Orthorhombic Co2Ni2AlSi7 from first principles

This crystal was built from CoNiSi4 (P4/mmm; itself made from NiSi2 by substitution) by replacing 12.5% of the Si by Ge in an ordered pattern, then replacing Ge by Al.

Method
The geometry is from PBE (420 eV cutoff) under symmetry constraints. Values from the machine-learned potential PET-OMat-S and r2SCAN follow a separate relaxation.

Computing times, on virtual CPUs of a shared Intel Xeon (Granite Rapids) server
Method | k-points | One run
PBE | 7×7×7 | 1.7 min on 2 CPUs
r2SCAN | 7×7×7 | 97 s on 1 CPU
PET-OMat-S | n/a | under 1 s on 1 CPU
One run is the wall time to compute the 12-atom cell from scratch, at fixed geometry with those k-points, plus any analysis of its bands, orbitals and charges, which differs between methods.

The density of states is a broadened average over interpolated bands, and can be 20% or more from the value at the Fermi level itself. The properties listed below are for a state with no moment on Co or Ni.

Structure
The crystal is orthorhombic (Fmm2). Its primitive cell in fractional coordinates:
a, b, c = 6.634, 6.64, 5.41 Å; α, β, γ = 65.89°, 66°, 48.11°
Al 0.6242 0.1242 0.8758
Si 0.1218 0.6218 0.3782
Si 0.3808 0.8808 0.1192
Si 0.8746 0.3746 0.6254
Si 0.3772 0.8772 0.6228
Si 0.8772 0.3772 0.1228
Si 0.6224 0.1224 0.3776
Si 0.1224 0.6224 0.8776
Co 0.2408 0.2537 0.2592
Co 0.7537 0.7408 0.7463
Ni 0.0091 0.9957 0.0043
Ni 0.4957 0.5091 0.4909

Stability
At 0 K, PET-OMat-S finds no imaginary vibration in a supercell of 24 atoms.

Properties
Property | PBE | PET-OMat-S | r2SCAN
Formation energy (eV/atom) | −0.464 | −0.447 | −0.445
Volume per atom (Å³) | 13.23 | 13.20 | 12.89
Bulk modulus (GPa) | n/a | 142 | n/a
Density of states within 0.4 eV of E_F (states/eV per atom) | 0.27 | n/a | 0.24

It has no band gap in PBE, and the states at the Fermi level are mainly Si p and Co d. The tight-binding model GFN1-xTB disagrees on the volume per atom, giving 14.52 Å³.